Cubic ReNiSb from first principles

The starting structure is that of CuMnSb (F-43m), with Mn replaced by Re and Cu replaced by Ni.

How was it computed?
PBEsol: plane-wave DFT (VASP), gave the structure
MACE-MPA-0: machine-learned potential, relaxed for itself

Computing times, on virtual CPUs of a shared server
Method | k-points | One run
PBEsol (VASP) | 10×10×10 | not given
rSCAN (GPAW) | 10×10×10 | 1.9 min on 2 CPUs
MACE-MPA-0 | n/a | under 1 s on 1 CPU
One run is the wall time to compute the 3-atom cell from scratch, at fixed geometry with those k-points, plus any analysis of its bands, orbitals and charges, which differs between methods.

The properties listed below are for a state with no moment on Ni.

What does the calculation predict?
Formation energy (eV/atom): PBEsol gives 0.626, MACE-MPA-0 gives 0.621
Volume per atom (Å³): PBEsol gives 16.45, MACE-MPA-0 gives 16.90
Bulk modulus (GPa): MACE-MPA-0 gives 164
Highest TO phonon at Γ (cm⁻¹): PBEsol gives 212, MACE-MPA-0 gives 207

It has no band gap in PBEsol. Local-orbital RPBE in the program SIESTA disagrees on the formation energy, giving 0.790 eV/atom.

What is known of its stability?
At 0 K, PBEsol finds no imaginary vibration at the zone centre, though local-orbital RPBE in the program SIESTA finds it unstable against strain. In PBEsol it is unstable against its elements.

Where are the atoms?
data_ReNiSb
_symmetry_space_group_name_H-M 'F-43m'
_symmetry_Int_Tables_number 216
_cell_length_a 5.823
_cell_length_b 5.823
_cell_length_c 5.823
_cell_angle_alpha 90
_cell_angle_beta 90
_cell_angle_gamma 90
loop_
_atom_site_label
_atom_site_fract_x
_atom_site_fract_y
_atom_site_fract_z
Ni1 0.25 0.25 0.25
Sb1 0 0 0
Re1 0 0 0.5